Computed properties of MgLa2NiIn (P4/mmm)

This crystal was built from MgLa2CoIn (P4/mmm) by replacing Co by Ni.

Method
Our DFT code relaxed the cell in r2SCAN, with our DFT code's soft PAW datasets, plane waves to 500 eV, Gaussian smearing of 0.1 eV. A copy was also relaxed with the hybrid HSE06 (our DFT code), PBEsol (Quantum ESPRESSO) and the machine-learned potential PET-OMat-S.

Computing times, on virtual CPUs of a shared AMD EPYC server
Method | k-points | One run
r2SCAN (our DFT code) | 7×7×8 | 47 s on 1 CPU
r2SCAN (VASP) | 7×7×8 | not given
PBEsol (Quantum ESPRESSO) | 7×7×8 | not given
OFR2 (VASP) | 7×7×8 | not given
r2SCAN+rVV10 (our DFT code) | 7×7×8 | 28 s on 1 CPU
HSE06 (our DFT code) | 6×6×7 | 52 s on 4 CPUs
PET-OMat-S | n/a | under 1 s on 1 CPU
PBEsol+DMFT (w2dynamics) | 8×6×6 | not given
One run is the wall time to compute the 5-atom cell from scratch, at fixed geometry with those k-points, plus any analysis of its bands, orbitals and charges, which differs between methods. DMFT's k-points and times are for primitive cells, which can have fewer atoms, and one run covers its bands and all the iterations of its loop.

A machine-learned potential finds that this structure, once disturbed, distorts and gains at least 14 meV per atom. The properties listed below are for a state with no moment on Ni. HSE06 tends to make a metal's bands too wide and its moments too large, so a GGA is often nearer to measurement. The density of states is a broadened average over interpolated bands, and can be 20% or more from the value at the Fermi level itself.

Structure
The crystal is tetragonal (P4/mmm). Its primitive cell in extended XYZ format, in Å:
5
Lattice="5.2989 0 0 0 5.2989 0 0 0 4.9998" pbc="T T T"
Mg 0 0 0
Ni 0 0 2.5
In 2.649 2.649 0
La 0 2.649 2.5
La 2.649 0 2.5

Stability
At 0 K, HSE06 finds no imaginary vibration at the zone centre, though PET-OMat-S finds it unstable, with imaginary vibration in a supercell of 40 atoms (down to 50i cm⁻¹).

Properties
Formation energy (eV/atom): r2SCAN gives −0.332, HSE06 gives −0.339, PBEsol gives −0.258, PET-OMat-S gives −0.289
Volume per atom (Å³): r2SCAN gives 28.08, HSE06 gives 28.18, PBEsol gives 27.12, PET-OMat-S gives 28.28
Bulk modulus (GPa): HSE06 gives 47, PET-OMat-S gives 46
Density of states at E_F (states/eV per atom): r2SCAN gives 0.78, HSE06 gives 0.62, PBEsol gives 0.83
Shear modulus (GPa): HSE06 gives 19, PET-OMat-S gives 19
Debye temperature from elasticity (K): HSE06 gives 199, PET-OMat-S gives 203

It has no band gap in r2SCAN. It has none in HSE06 either. Dynamical mean-field theory (PBEsol+DMFT in w2dynamics; U = 8.5 eV and J = 0.93 eV on Ni d; no 4f states) describes the paramagnet at 600 K. Such results depend on U and J. The paramagnet is a Fermi liquid. It has a mass enhancement of 1.0 and no large unscreened d moment.